Relaxed structures: HfWO5

In HfWO5, every Hf atom was replaced by Ti, Zr or Sn. Each began in the structure of HfWO5, and the atoms and the lattice relaxed within its symmetry.

HfWO5 (I4mm), unstable to distortion according to a learned potential, relaxed in r2SCAN+rVV10 (VASP):
{"group": "I4mm", "cell": {"a": 5.286, "c": 9.569}, "sites": [["Hf", "2a", 0, 0, 0.1985], ["O", "2a", 0, 0, 0.9919], ["O", "8c", 0.2407, 0.2407, 0.7519], ["W", "2a", 0, 0, 0.8021]]}

TiWO5 (I4mm), unstable to distortion according to a learned potential, relaxed in r2SCAN+rVV10 (VASP):
{"group": "I4mm", "cell": {"a": 5.142, "c": 9.184}, "sites": [["O", "2a", 0, 0, 0.9981], ["O", "8c", 0.2477, 0.2477, 0.7498], ["Ti", "2a", 0, 0, 0.2014], ["W", "2a", 0, 0, 0.8013]]}

ZrWO5 (I4mm), unstable to distortion according to a learned potential, relaxed in r2SCAN+rVV10 (VASP):
{"group": "I4mm", "cell": {"a": 5.315, "c": 9.674}, "sites": [["O", "2a", 0, 0, 0.9899], ["O", "8c", 0.2394, 0.2394, 0.7523], ["W", "2a", 0, 0, 0.8026], ["Zr", "2a", 0, 0, 0.1984]]}

SnWO5 (I4mm), unstable to distortion according to a learned potential, relaxed in r2SCAN+rVV10 (VASP):
{"group": "I4mm", "cell": {"a": 5.295, "c": 9.255}, "sites": [["O", "2a", 0, 0, 0.9921], ["O", "8c", 0.2412, 0.2412, 0.7505], ["Sn", "2a", 0, 0, 0.2077], ["W", "2a", 0, 0, 0.7982]]}
